Relaxed structures: SnSb

One point defect at a time was put into SnSb: Sn vacancy; Sb-on-Sn antisite; H interstitial. The perfect cell has 32 atoms. Its lattice was held, and the atoms relaxed.

A neutral Sn vacancy in SnSb (Fm-3m), 32-atom cell, relaxed in r2SCAN (VASP):
{"group": "Im-3m", "cell": {"a": 12.276}, "sites": [["Sb", "8c", 0.25, 0.25, 0.25], ["Sb", "12d", 0, 0.25, 0.5], ["Sb", "12e", 0, 0, 0.2526], ["Sn", "6b", 0, 0, 0.5], ["Sn", "24h", 0, 0.2499, 0.2499]]}

A neutral Sn vacancy in SnSb (Fm-3m), 32-atom cell, relaxed in PBEsol (VASP):
{"group": "Im-3m", "cell": {"a": 12.178}, "sites": [["Sb", "8c", 0.25, 0.25, 0.25], ["Sb", "12d", 0, 0.25, 0.5], ["Sb", "12e", 0, 0, 0.249], ["Sn", "6b", 0, 0, 0.5], ["Sn", "24h", 0, 0.25, 0.25]]}

A neutral Sb-on-Sn antisite in SnSb (Fm-3m), 32-atom cell, relaxed in r2SCAN (VASP):
{"group": "Im-3m", "cell": {"a": 12.276}, "sites": [["Sb", "2a", 0, 0, 0], ["Sb", "8c", 0.25, 0.25, 0.25], ["Sb", "12d", 0, 0.25, 0.5], ["Sb", "12e", 0, 0, 0.2504], ["Sn", "6b", 0, 0, 0.5], ["Sn", "24h", 0, 0.2502, 0.2502]]}

A neutral Sb-on-Sn antisite in SnSb (Fm-3m), 32-atom cell, relaxed in PBEsol (VASP):
{"group": "Im-3m", "cell": {"a": 12.178}, "sites": [["Sb", "2a", 0, 0, 0], ["Sb", "8c", 0.25, 0.25, 0.25], ["Sb", "12d", 0, 0.25, 0.5], ["Sb", "12e", 0, 0, 0.2504], ["Sn", "6b", 0, 0, 0.5], ["Sn", "24h", 0, 0.2501, 0.2501]]}

A neutral H interstitial in SnSb (Fm-3m), 32-atom cell, relaxed in r2SCAN (VASP):
33
Lattice="-6.138 0 8.6803 6.1379 -8.6803 0 6.1379 0 8.6804" pbc="T T T"
Sn 3.097 -6.522 2.143
H 6.165 -7.84 2.987
Sb 3.096 -4.353 4.328
Sb -3.022 -0.023 4.318
Sn 0.027 -0.172 4.572
Sn 3.097 -6.522 6.494
Sb 6.165 -6.546 6.476
Sb 0.027 -2.259 6.537
Sn 3.113 -2.189 6.488
Sn 0.027 -4.302 8.555
Sb 3.102 -4.363 8.653
Sn 6.165 -4.325 8.69
Sb -3.041 -0.014 8.669
Sn 0.027 -0.016 8.67
Sb 3.096 -0.014 8.669
Sb 0.027 -6.324 10.672
Sn 3.096 -6.522 10.823
Sb 6.165 -6.534 10.823
Sn -3.045 -2.179 10.838
Sb 0.027 -2.205 10.823
Sn 3.1 -2.179 10.838
Sb 6.165 -2.192 10.828
Sn 0.027 -4.369 12.993
Sb 3.096 -4.353 13.008
Sn 6.165 -4.372 12.976
Sb -3.061 -0.023 12.998
Sn 0.027 -0.031 12.983
Sb 6.165 -6.539 15.144
Sn 3.096 -6.522 15.174
Sb 0.027 -2.178 15.181
Sn 3.079 -2.189 15.168
Sb 3.091 -4.363 17.333
Sn 0.027 -0.022 17.304

A neutral H interstitial in SnSb (Fm-3m), 32-atom cell, relaxed in PBEsol (VASP):
33
Lattice="-6.0889 0 8.6109 6.0889 -8.611 0 6.0888 0 8.611" pbc="T T T"
Sn 3.071 -6.451 2.151
H 6.116 -7.972 2.744
Sb 3.071 -4.301 4.313
Sb -3 -0.014 4.285
Sn 0.027 -0.134 4.515
Sn 3.07 -6.471 6.445
Sb 6.116 -6.478 6.446
Sb 0.027 -2.227 6.485
Sn -3.029 -2.149 6.457
Sn 3.083 -2.149 6.457
Sn 0.027 -4.316 8.465
Sb 3.072 -8.607 8.62
Sb 9.16 -8.607 8.62
Sb 3.075 -4.324 8.59
Sn 6.116 -4.294 8.615
Sn 0.027 -0.021 8.609
Sb 0.027 -6.268 10.644
Sb 6.116 -6.474 10.74
Sb 0.027 -2.22 10.72
Sb 6.116 -2.17 10.732
Sn 3.072 -6.451 10.762
Sn -3.019 -2.164 10.753
Sn 3.074 -2.164 10.753
Sn 0.027 -4.313 12.935
Sb 3.072 -4.301 12.923
Sn 6.116 -4.322 12.876
Sn 0.027 -0.058 12.851
Sb -3.034 -0.014 12.896
Sb 6.116 -6.5 14.995
Sn 3.073 -6.471 15.056
Sb 0.027 -2.144 15.072
Sb 3.068 -4.324 17.201
Sn 0.027 -0.008 17.165
